Relaxed structures: Ti5Fe4Rh

In Ti5Fe4Rh, every Rh atom was replaced by Ni, Ir or Au. Each began in the structure of Ti5Fe4Rh, and the atoms and the lattice relaxed within its symmetry.

Ti5Fe4Rh (P4/mmm), spin-polarized, relaxed in AM05 (VASP):
{"group": "P4/mmm", "cell": {"a": 2.93, "c": 14.826}, "sites": [["Fe", "2h", 0.5, 0.5, 0.0981], ["Fe", "2h", 0.5, 0.5, 0.2951], ["Rh", "1d", 0.5, 0.5, 0.5], ["Ti", "1a", 0, 0, 0], ["Ti", "2g", 0, 0, 0.1952], ["Ti", "2g", 0, 0, 0.3902]]}

Ti5Fe4Rh (P4/mmm), spin-polarized, relaxed in r2SCAN+rVV10 (our DFT code) (doubtful):
{"group": "P4/mmm", "cell": {"a": 2.977, "c": 15.014}, "sites": [["Fe", "2h", 0.5, 0.5, 0.0991], ["Fe", "2h", 0.5, 0.5, 0.2982], ["Rh", "1d", 0.5, 0.5, 0.5], ["Ti", "1a", 0, 0, 0], ["Ti", "2g", 0, 0, 0.1955], ["Ti", "2g", 0, 0, 0.3907]]}

Ti5Fe4Rh (P4/mmm), spin-polarized, relaxed in TM (VASP):
{"group": "P4/mmm", "cell": {"a": 2.961, "c": 14.88}, "sites": [["Fe", "2h", 0.5, 0.5, 0.0982], ["Fe", "2h", 0.5, 0.5, 0.2957], ["Rh", "1d", 0.5, 0.5, 0.5], ["Ti", "1a", 0, 0, 0], ["Ti", "2g", 0, 0, 0.1958], ["Ti", "2g", 0, 0, 0.3905]]}

Ti5Fe4Rh (P4/mmm), spin-polarized, relaxed in optB88-vdW (SIESTA):
{"group": "P4/mmm", "cell": {"a": 2.976, "c": 14.985}, "sites": [["Fe", "2h", 0.5, 0.5, 0.0981], ["Fe", "2h", 0.5, 0.5, 0.2954], ["Rh", "1d", 0.5, 0.5, 0.5], ["Ti", "1a", 0, 0, 0], ["Ti", "2g", 0, 0, 0.1951], ["Ti", "2g", 0, 0, 0.3899]]}

Ti5Fe4Ni (P4/mmm), relaxed in PBEsol (our DFT code):
{"group": "P4/mmm", "cell": {"a": 2.914, "c": 14.768}, "sites": [["Fe", "2h", 0.5, 0.5, 0.0991], ["Fe", "2h", 0.5, 0.5, 0.2977], ["Ni", "1d", 0.5, 0.5, 0.5], ["Ti", "1a", 0, 0, 0], ["Ti", "2g", 0, 0, 0.198], ["Ti", "2g", 0, 0, 0.3962]]}

Ti5Fe4Ni (P4/mmm), relaxed in r2SCAN+rVV10 (our DFT code):
{"group": "P4/mmm", "cell": {"a": 2.94, "c": 14.694}, "sites": [["Fe", "2h", 0.5, 0.5, 0.0997], ["Fe", "2h", 0.5, 0.5, 0.2994], ["Ni", "1d", 0.5, 0.5, 0.5], ["Ti", "1a", 0, 0, 0], ["Ti", "2g", 0, 0, 0.199], ["Ti", "2g", 0, 0, 0.3978]]}

Ti5Fe4Ni (P4/mmm), relaxed in HSE06 (our DFT code):
{"group": "P4/mmm", "cell": {"a": 2.956, "c": 14.586}, "sites": [["Fe", "2h", 0.5, 0.5, 0.1006], ["Fe", "2h", 0.5, 0.5, 0.3018], ["Ni", "1d", 0.5, 0.5, 0.5], ["Ti", "1a", 0, 0, 0], ["Ti", "2g", 0, 0, 0.1997], ["Ti", "2g", 0, 0, 0.399]]}

Ti5Fe4Ni (P4/mmm), relaxed in HSEsol (our DFT code):
{"group": "P4/mmm", "cell": {"a": 2.929, "c": 14.448}, "sites": [["Fe", "2h", 0.5, 0.5, 0.1005], ["Fe", "2h", 0.5, 0.5, 0.3017], ["Ni", "1d", 0.5, 0.5, 0.5], ["Ti", "1a", 0, 0, 0], ["Ti", "2g", 0, 0, 0.1997], ["Ti", "2g", 0, 0, 0.399]]}

Ti5Fe4Ir (P4/mmm), spin-polarized, relaxed in PBEsol (our DFT code):
{"group": "P4/mmm", "cell": {"a": 2.944, "c": 14.84}, "sites": [["Fe", "2h", 0.5, 0.5, 0.098], ["Fe", "2h", 0.5, 0.5, 0.295], ["Ir", "1d", 0.5, 0.5, 0.5], ["Ti", "1a", 0, 0, 0], ["Ti", "2g", 0, 0, 0.1949], ["Ti", "2g", 0, 0, 0.389]]}

Ti5Fe4Ir (P4/mmm), spin-polarized, relaxed in r2SCAN+rVV10 (our DFT code) (doubtful):
{"group": "P4/mmm", "cell": {"a": 2.988, "c": 15.074}, "sites": [["Fe", "2h", 0.5, 0.5, 0.0992], ["Fe", "2h", 0.5, 0.5, 0.2984], ["Ir", "1d", 0.5, 0.5, 0.5], ["Ti", "1a", 0, 0, 0], ["Ti", "2g", 0, 0, 0.1962], ["Ti", "2g", 0, 0, 0.3907]]}

Ti5Fe4Au (P4/mmm), relaxed in PBEsol (our DFT code):
{"group": "P4/mmm", "cell": {"a": 2.891, "c": 15.828}, "sites": [["Au", "1d", 0.5, 0.5, 0.5], ["Fe", "2h", 0.5, 0.5, 0.0925], ["Fe", "2h", 0.5, 0.5, 0.2785], ["Ti", "1a", 0, 0, 0], ["Ti", "2g", 0, 0, 0.1855], ["Ti", "2g", 0, 0, 0.3724]]}

Ti5Fe4Au (P4/mmm), relaxed in AM05 (VASP):
{"group": "P4/mmm", "cell": {"a": 2.886, "c": 15.794}, "sites": [["Au", "1d", 0.5, 0.5, 0.5], ["Fe", "2h", 0.5, 0.5, 0.0925], ["Fe", "2h", 0.5, 0.5, 0.2784], ["Ti", "1a", 0, 0, 0], ["Ti", "2g", 0, 0, 0.1856], ["Ti", "2g", 0, 0, 0.3725]]}

Ti5Fe4Au (P4/mmm), relaxed in r2SCAN+rVV10 (our DFT code):
{"group": "P4/mmm", "cell": {"a": 2.907, "c": 15.866}, "sites": [["Au", "1d", 0.5, 0.5, 0.5], ["Fe", "2h", 0.5, 0.5, 0.0926], ["Fe", "2h", 0.5, 0.5, 0.2788], ["Ti", "1a", 0, 0, 0], ["Ti", "2g", 0, 0, 0.1856], ["Ti", "2g", 0, 0, 0.3727]]}

Ti5Fe4Au (P4/mmm), relaxed in TM (VASP):
{"group": "P4/mmm", "cell": {"a": 2.91, "c": 15.858}, "sites": [["Au", "1d", 0.5, 0.5, 0.5], ["Fe", "2h", 0.5, 0.5, 0.0928], ["Fe", "2h", 0.5, 0.5, 0.2791], ["Ti", "1a", 0, 0, 0], ["Ti", "2g", 0, 0, 0.186], ["Ti", "2g", 0, 0, 0.3736]]}

Ti5Fe4Au (P4/mmm), relaxed in HSE06 (our DFT code):
{"group": "P4/mmm", "cell": {"a": 2.916, "c": 15.833}, "sites": [["Au", "1d", 0.5, 0.5, 0.5], ["Fe", "2h", 0.5, 0.5, 0.0928], ["Fe", "2h", 0.5, 0.5, 0.279], ["Ti", "1a", 0, 0, 0], ["Ti", "2g", 0, 0, 0.1854], ["Ti", "2g", 0, 0, 0.3718]]}

Ti5Fe4Au (P4/mmm), relaxed in HSEsol (our DFT code):
{"group": "P4/mmm", "cell": {"a": 2.888, "c": 15.708}, "sites": [["Au", "1d", 0.5, 0.5, 0.5], ["Fe", "2h", 0.5, 0.5, 0.0926], ["Fe", "2h", 0.5, 0.5, 0.2785], ["Ti", "1a", 0, 0, 0], ["Ti", "2g", 0, 0, 0.1853], ["Ti", "2g", 0, 0, 0.3717]]}

Ti5Fe4Au (P4/mmm), relaxed in optB88-vdW (SIESTA):
{"group": "P4/mmm", "cell": {"a": 2.928, "c": 16.007}, "sites": [["Au", "1d", 0.5, 0.5, 0.5], ["Fe", "2h", 0.5, 0.5, 0.0926], ["Fe", "2h", 0.5, 0.5, 0.2788], ["Ti", "1a", 0, 0, 0], ["Ti", "2g", 0, 0, 0.1855], ["Ti", "2g", 0, 0, 0.372]]}
